Relaxed structures: TiAl3

In TiAl3, every Al atom was replaced by Co or Ga. Each began in the structure of TiAl3, and the atoms and the lattice relaxed within its symmetry.

TiAl3 (I4/mmm), relaxed in LDA (CP2K):
{"group": "I4/mmm", "cell": {"a": 3.768, "c": 8.454}, "sites": [["Al", "2b", 0, 0, 0.5], ["Al", "4d", 0, 0.5, 0.25], ["Ti", "2a", 0, 0, 0]]}

TiGa3 (I4/mmm), relaxed in PBEsol (VASP):
{"group": "I4/mmm", "cell": {"a": 3.746, "c": 8.67}, "sites": [["Ga", "2b", 0, 0, 0.5], ["Ga", "4d", 0, 0.5, 0.25], ["Ti", "2a", 0, 0, 0]]}

TiGa3 (I4/mmm), held on the lattice of TiAl3, relaxed in PBEsol (VASP):
{"group": "I4/mmm", "cell": {"a": 3.816, "c": 8.557}, "sites": [["Ga", "2b", 0, 0, 0.5], ["Ga", "4d", 0, 0.5, 0.25], ["Ti", "2a", 0, 0, 0]]}

TiGa3 (I4/mmm), held on the lattice of TiAl3, relaxed in LDA (CP2K):
{"group": "I4/mmm", "cell": {"a": 3.768, "c": 8.454}, "sites": [["Ga", "2b", 0, 0, 0.5], ["Ga", "4d", 0, 0.5, 0.25], ["Ti", "2a", 0, 0, 0]]}
